TaNb5W2 (I4/mmm)

The starting structure is a calculated one from the Alexandria database (agm005964602).

Method
We optimised the atoms and lattice with plane-wave r2SCAN in our DFT code, keeping the symmetry. We then ran the hybrid HSE06 (our DFT code) on the result. For comparison we relaxed it with PBEsol (our DFT code) and the machine-learned potential PET-MAD-S 1.6.

Computing times, on virtual CPUs of a shared Intel Xeon server
Method | k-points | One run
r2SCAN (our DFT code) | 8×8×8 | 98 s on 1 CPU
r2SCAN (VASP) | 8×8×8 | not given
PBEsol (our DFT code) | 8×8×8 | 48 s on 1 CPU
r2SCAN+SOC (our DFT code) | 8×8×8 | 1.9 min on 2 CPUs
HSE06 (our DFT code) | 8×8×8 | 59 s on 12 CPUs
HISS (our DFT code) | 8×8×8 | 4.1 min on 12 CPUs
PET-MAD-S 1.6 | n/a | under 1 s on 1 CPU
One run is the wall time to compute the 8-atom cell from scratch, at fixed geometry with those k-points, plus any analysis of its bands, orbitals and charges, which differs between methods.

HSE06 tends to make a metal's bands too wide and its moments too large, so a GGA is often nearer to measurement. The density of states is a broadened average over interpolated bands, and can be 20% or more from the value at the Fermi level itself.

Properties
Property | r2SCAN | HSE06 | PBEsol | PET-MAD-S 1.6
Formation energy (eV/atom) | −0.016 | n/a | −0.023 | −0.016
Volume per atom (Å³) | 17.41 | n/a | 17.01 | 17.63
Bulk modulus (GPa) | n/a | n/a | 214 | 137
Density of states at E_F (states/eV per atom) | 1.06 | 0.94 | 1.06 | n/a
Highest phonon at Γ (cm⁻¹) | n/a | n/a | 239 | 208

It has no band gap in r2SCAN, and the states at the Fermi level are mainly Nb d and W d. It has none in HSE06 or HISS either.

Stability
At 0 K, PBEsol finds no imaginary vibration at the zone centre.

Structure
The crystal is tetragonal (I4/mmm). Its primitive cell in POSCAR format:
TaNb5W2
1.0
0 -4.6035 0
-4.6035 0 0
-2.3017 -2.3017 -6.5715
Nb Ta W
5 1 2
Direct
0.5 0.5 0
0.629 0.129 0.742
0.371 0.871 0.258
0.129 0.629 0.742
0.871 0.371 0.258
0 0 0
0.2489 0.2489 0.5021
0.7511 0.7511 0.4979